Relaxed structures: SnReSe4

In SnReSe4, every Se atom was replaced by S or Te. Each began in the structure of SnReSe4, and the atoms and the lattice relaxed within its symmetry.

SnReS4 (P2/m), held on the lattice of SnReSe4, spin-polarized, relaxed in rev-vdW-DF2 (VASP):
{"group": "P2/m", "cell": {"a": 5.576, "b": 3.622, "c": 6.903, "beta": 92.98}, "sites": [["Re", "1f", 0, 0.5, 0.5], ["S", "2m", 0.2344, 0, 0.3635], ["S", "2n", 0.244, 0.5, 0.7913], ["Sn", "1a", 0, 0, 0]]}
